Relaxed structures: Cu2ZnGeSe4

In Cu2ZnGeSe4, one Zn atom in 4 was replaced by Fe or Sb. All runs used one cell of 32 atoms, in which the atoms and the lattice relaxed.

Fe substituting for Zn in Cu2ZnGeSe4 (I-42m), 1 in 4, spin-polarized, relaxed in r2SCAN (VASP):
{"group": "I-4m2", "cell": {"a": 7.904, "c": 22.272}, "sites": [["Cu", "16j", 0.2492, 0.2493, 0.8753], ["Fe", "2a", 0, 0, 0], ["Ge", "4e", 0, 0, 0.2508], ["Ge", "4f", 0, 0.5, 0.0008], ["Se", "8i", 0, 0.2442, 0.8142], ["Se", "8i", 0, 0.246, 0.3152], ["Se", "8i", 0, 0.2511, 0.0636], ["Se", "8i", 0, 0.2557, 0.5645], ["Zn", "2b", 0, 0, 0.5], ["Zn", "2c", 0, 0.5, 0.25], ["Zn", "2d", 0, 0.5, 0.75]]}

Fe substituting for Zn in Cu2ZnGeSe4 (I-42m), 1 in 4, spin-polarized, relaxed in PBEsol (GPAW):
{"group": "I-4m2", "cell": {"a": 7.87, "c": 22.123}, "sites": [["Cu", "16j", 0.2487, 0.2488, 0.8755], ["Fe", "2a", 0, 0, 0], ["Ge", "4e", 0, 0, 0.2512], ["Ge", "4f", 0, 0.5, 0.0015], ["Se", "8i", 0, 0.2435, 0.0638], ["Se", "8i", 0, 0.246, 0.8146], ["Se", "8i", 0, 0.2489, 0.3163], ["Se", "8i", 0, 0.254, 0.5651], ["Zn", "2b", 0, 0, 0.5], ["Zn", "2c", 0, 0.5, 0.25], ["Zn", "2d", 0, 0.5, 0.75]]}

Fe substituting for Zn in Cu2ZnGeSe4 (I-42m), 1 in 4, spin-polarized, relaxed in vdW-DF2 (VASP):
{"group": "I-4m2", "cell": {"a": 8.264, "c": 23.337}, "sites": [["Cu", "16j", 0.2483, 0.2488, 0.1246], ["Fe", "2a", 0, 0, 0], ["Ge", "4e", 0, 0, 0.2512], ["Ge", "4f", 0, 0.5, 0.0007], ["Se", "8i", 0, 0.2414, 0.063], ["Se", "8i", 0, 0.2469, 0.8144], ["Se", "8i", 0, 0.2504, 0.3161], ["Se", "8i", 0, 0.2527, 0.5652], ["Zn", "2b", 0, 0, 0.5], ["Zn", "2c", 0, 0.5, 0.25], ["Zn", "2d", 0, 0.5, 0.75]]}

Sb substituting for Zn in Cu2ZnGeSe4 (I-42m), 1 in 4, relaxed in r2SCAN (VASP):
{"group": "I-4m2", "cell": {"a": 8.047, "c": 22.338}, "sites": [["Cu", "16j", 0.2414, 0.2481, 0.6278], ["Ge", "4e", 0, 0, 0.248], ["Ge", "4f", 0, 0.5, 0.5006], ["Sb", "2a", 0, 0, 0], ["Se", "8i", 0, 0.2433, 0.3124], ["Se", "8i", 0, 0.248, 0.8151], ["Se", "8i", 0, 0.2503, 0.5647], ["Se", "8i", 0, 0.2771, 0.074], ["Zn", "2b", 0, 0, 0.5], ["Zn", "2c", 0, 0.5, 0.25], ["Zn", "2d", 0, 0.5, 0.75]]}

Sb substituting for Zn in Cu2ZnGeSe4 (I-42m), 1 in 4, relaxed in PBEsol (GPAW):
{"group": "I-4m2", "cell": {"a": 8.014, "c": 22.178}, "sites": [["Cu", "16j", 0.2415, 0.2482, 0.6278], ["Ge", "4e", 0, 0, 0.2481], ["Ge", "4f", 0, 0.5, 0.5008], ["Sb", "2a", 0, 0, 0], ["Se", "8i", 0, 0.2455, 0.3132], ["Se", "8i", 0, 0.249, 0.5653], ["Se", "8i", 0, 0.2499, 0.8157], ["Se", "8i", 0, 0.2766, 0.0747], ["Zn", "2b", 0, 0, 0.5], ["Zn", "2c", 0, 0.5, 0.25], ["Zn", "2d", 0, 0.5, 0.75]]}

Sb substituting for Zn in Cu2ZnGeSe4 (I-42m), 1 in 4, relaxed in vdW-DF2 (VASP):
{"group": "I-4m2", "cell": {"a": 8.409, "c": 23.44}, "sites": [["Cu", "16j", 0.2404, 0.2478, 0.6282], ["Ge", "4e", 0, 0, 0.2481], ["Ge", "4f", 0, 0.5, 0.5008], ["Sb", "2a", 0, 0, 0], ["Se", "8i", 0, 0.2455, 0.3127], ["Se", "8i", 0, 0.2476, 0.5653], ["Se", "8i", 0, 0.25, 0.8153], ["Se", "8i", 0, 0.2726, 0.0735], ["Zn", "2b", 0, 0, 0.5], ["Zn", "2c", 0, 0.5, 0.25], ["Zn", "2d", 0, 0.5, 0.75]]}
